Relaxed structures: Sn2SiGe3

A uniaxial stress strained Sn2SiGe3 along [010]. Positive strain is tensile. Indices refer to the conventional cell of the ordered crystal (Cm). The atoms and the rest of the lattice relaxed, so that the only stress is the imposed one.

Sn2SiGe3 (Cm), relaxed in r2SCAN (VASP):
{"group": "Cm", "cell": {"a": 15.642, "b": 4.17, "c": 9.972, "beta": 105.99}, "sites": [["Ge", "2a", 0.0677, 0, 0.5792], ["Ge", "2a", 0.253, 0.5, 0.9222], ["Ge", "2a", 0.2683, 0, 0.0684], ["Ge", "2a", 0.3678, 0.5, 0.7916], ["Ge", "2a", 0.4028, 0, 0.2734], ["Ge", "2a", 0.4546, 0, 0.8623], ["Si", "2a", 0.309, 0.5, 0.544], ["Si", "2a", 0.4187, 0.5, 0.4153], ["Sn", "2a", 0.0223, 0.5, 0.1318], ["Sn", "2a", 0.088, 0.5, 0.746], ["Sn", "2a", 0.1395, 0, 0.1893], ["Sn", "2a", 0.2083, 0, 0.4765]]}

Sn2SiGe3 (Cm), relaxed in PBEsol (GPAW):
{"group": "Cm", "cell": {"a": 15.59, "b": 4.163, "c": 9.954, "beta": 105.96}, "sites": [["Ge", "2a", 0.0679, 0, 0.5798], ["Ge", "2a", 0.2529, 0.5, 0.9218], ["Ge", "2a", 0.2688, 0, 0.0676], ["Ge", "2a", 0.368, 0.5, 0.7914], ["Ge", "2a", 0.4024, 0, 0.2743], ["Ge", "2a", 0.4548, 0, 0.863], ["Si", "2a", 0.3085, 0.5, 0.5432], ["Si", "2a", 0.4186, 0.5, 0.4154], ["Sn", "2a", 0.022, 0.5, 0.1327], ["Sn", "2a", 0.0883, 0.5, 0.7466], ["Sn", "2a", 0.1398, 0, 0.1886], ["Sn", "2a", 0.2079, 0, 0.4756]]}

Sn2SiGe3 (Cm), +0.5% uniaxial strain along [010], relaxed in r2SCAN (VASP):
{"group": "Cm", "cell": {"a": 15.629, "b": 4.191, "c": 9.962, "beta": 106.04}, "sites": [["Ge", "2a", 0.0678, 0, 0.5796], ["Ge", "2a", 0.2531, 0.5, 0.9225], ["Ge", "2a", 0.2683, 0, 0.0682], ["Ge", "2a", 0.3679, 0.5, 0.7918], ["Ge", "2a", 0.4029, 0, 0.2737], ["Ge", "2a", 0.4544, 0, 0.8621], ["Si", "2a", 0.3088, 0.5, 0.5438], ["Si", "2a", 0.4187, 0.5, 0.4152], ["Sn", "2a", 0.0225, 0.5, 0.1319], ["Sn", "2a", 0.088, 0.5, 0.7457], ["Sn", "2a", 0.1392, 0, 0.189], ["Sn", "2a", 0.2085, 0, 0.4766]]}

Sn2SiGe3 (Cm), +0.5% uniaxial strain along [010], relaxed in PBEsol (GPAW):
{"group": "Cm", "cell": {"a": 15.576, "b": 4.184, "c": 9.943, "beta": 106.01}, "sites": [["Ge", "2a", 0.068, 0, 0.5802], ["Ge", "2a", 0.253, 0.5, 0.9222], ["Ge", "2a", 0.2687, 0, 0.0674], ["Ge", "2a", 0.3681, 0.5, 0.7915], ["Ge", "2a", 0.4025, 0, 0.2745], ["Ge", "2a", 0.4546, 0, 0.8628], ["Si", "2a", 0.3083, 0.5, 0.543], ["Si", "2a", 0.4185, 0.5, 0.4152], ["Sn", "2a", 0.0222, 0.5, 0.1329], ["Sn", "2a", 0.0882, 0.5, 0.7463], ["Sn", "2a", 0.1395, 0, 0.1883], ["Sn", "2a", 0.2081, 0, 0.4758]]}

Sn2SiGe3 (Cm), +1% uniaxial strain along [010], relaxed in r2SCAN (VASP):
{"group": "Cm", "cell": {"a": 15.617, "b": 4.211, "c": 9.953, "beta": 106.09}, "sites": [["Ge", "2a", 0.0679, 0, 0.5799], ["Ge", "2a", 0.2531, 0.5, 0.9228], ["Ge", "2a", 0.2683, 0, 0.0681], ["Ge", "2a", 0.368, 0.5, 0.7919], ["Ge", "2a", 0.4029, 0, 0.274], ["Ge", "2a", 0.4542, 0, 0.8618], ["Si", "2a", 0.3086, 0.5, 0.5436], ["Si", "2a", 0.4186, 0.5, 0.4151], ["Sn", "2a", 0.0227, 0.5, 0.1321], ["Sn", "2a", 0.0879, 0.5, 0.7455], ["Sn", "2a", 0.139, 0, 0.1887], ["Sn", "2a", 0.2087, 0, 0.4767]]}

Sn2SiGe3 (Cm), +1% uniaxial strain along [010], relaxed in PBEsol (GPAW):
{"group": "Cm", "cell": {"a": 15.561, "b": 4.205, "c": 9.932, "beta": 106.06}, "sites": [["Ge", "2a", 0.0682, 0, 0.5805], ["Ge", "2a", 0.2531, 0.5, 0.9225], ["Ge", "2a", 0.2687, 0, 0.0672], ["Ge", "2a", 0.3683, 0.5, 0.7917], ["Ge", "2a", 0.4026, 0, 0.2748], ["Ge", "2a", 0.4544, 0, 0.8626], ["Si", "2a", 0.3082, 0.5, 0.5428], ["Si", "2a", 0.4185, 0.5, 0.415], ["Sn", "2a", 0.0225, 0.5, 0.1331], ["Sn", "2a", 0.0881, 0.5, 0.746], ["Sn", "2a", 0.1392, 0, 0.1879], ["Sn", "2a", 0.2084, 0, 0.4759]]}

Sn2SiGe3 (Cm), +1.5% uniaxial strain along [010], relaxed in r2SCAN (VASP):
{"group": "Cm", "cell": {"a": 15.605, "b": 4.232, "c": 9.944, "beta": 106.13}, "sites": [["Ge", "2a", 0.068, 0, 0.5803], ["Ge", "2a", 0.2532, 0.5, 0.9231], ["Ge", "2a", 0.2683, 0, 0.0679], ["Ge", "2a", 0.3681, 0.5, 0.792], ["Ge", "2a", 0.403, 0, 0.2742], ["Ge", "2a", 0.454, 0, 0.8616], ["Si", "2a", 0.3084, 0.5, 0.5434], ["Si", "2a", 0.4186, 0.5, 0.415], ["Sn", "2a", 0.0229, 0.5, 0.1322], ["Sn", "2a", 0.0879, 0.5, 0.7452], ["Sn", "2a", 0.1387, 0, 0.1884], ["Sn", "2a", 0.2088, 0, 0.4768]]}

Sn2SiGe3 (Cm), +1.5% uniaxial strain along [010], relaxed in PBEsol (GPAW):
{"group": "Cm", "cell": {"a": 15.546, "b": 4.226, "c": 9.921, "beta": 106.12}, "sites": [["Ge", "2a", 0.0683, 0, 0.5809], ["Ge", "2a", 0.2532, 0.5, 0.9228], ["Ge", "2a", 0.2687, 0, 0.067], ["Ge", "2a", 0.3684, 0.5, 0.7918], ["Ge", "2a", 0.4027, 0, 0.2752], ["Ge", "2a", 0.4541, 0, 0.8623], ["Si", "2a", 0.3079, 0.5, 0.5426], ["Si", "2a", 0.4185, 0.5, 0.4149], ["Sn", "2a", 0.0227, 0.5, 0.1333], ["Sn", "2a", 0.0881, 0.5, 0.7458], ["Sn", "2a", 0.1389, 0, 0.1875], ["Sn", "2a", 0.2085, 0, 0.476]]}

Sn2SiGe3 (Cm), +1.5% uniaxial strain along [010], other dimensions held, relaxed in r2SCAN (VASP):
{"group": "Cm", "cell": {"a": 15.642, "b": 4.232, "c": 9.971, "beta": 105.99}, "sites": [["Ge", "2a", 0.068, 0, 0.5801], ["Ge", "2a", 0.253, 0.5, 0.923], ["Ge", "2a", 0.2682, 0, 0.0681], ["Ge", "2a", 0.3681, 0.5, 0.7919], ["Ge", "2a", 0.403, 0, 0.2739], ["Ge", "2a", 0.4541, 0, 0.8617], ["Si", "2a", 0.3086, 0.5, 0.5436], ["Si", "2a", 0.4187, 0.5, 0.415], ["Sn", "2a", 0.0229, 0.5, 0.1319], ["Sn", "2a", 0.0879, 0.5, 0.7451], ["Sn", "2a", 0.1387, 0, 0.1888], ["Sn", "2a", 0.2089, 0, 0.4768]]}

Sn2SiGe3 (Cm), +1.5% uniaxial strain along [010], other dimensions held, relaxed in PBEsol (GPAW):
{"group": "Cm", "cell": {"a": 15.591, "b": 4.226, "c": 9.953, "beta": 105.96}, "sites": [["Ge", "2a", 0.0682, 0, 0.5807], ["Ge", "2a", 0.253, 0.5, 0.9227], ["Ge", "2a", 0.2686, 0, 0.0673], ["Ge", "2a", 0.3682, 0.5, 0.7917], ["Ge", "2a", 0.4027, 0, 0.2747], ["Ge", "2a", 0.4542, 0, 0.8624], ["Si", "2a", 0.3081, 0.5, 0.5429], ["Si", "2a", 0.4187, 0.5, 0.415], ["Sn", "2a", 0.0226, 0.5, 0.1327], ["Sn", "2a", 0.0881, 0.5, 0.7458], ["Sn", "2a", 0.1389, 0, 0.1881], ["Sn", "2a", 0.2086, 0, 0.476]]}
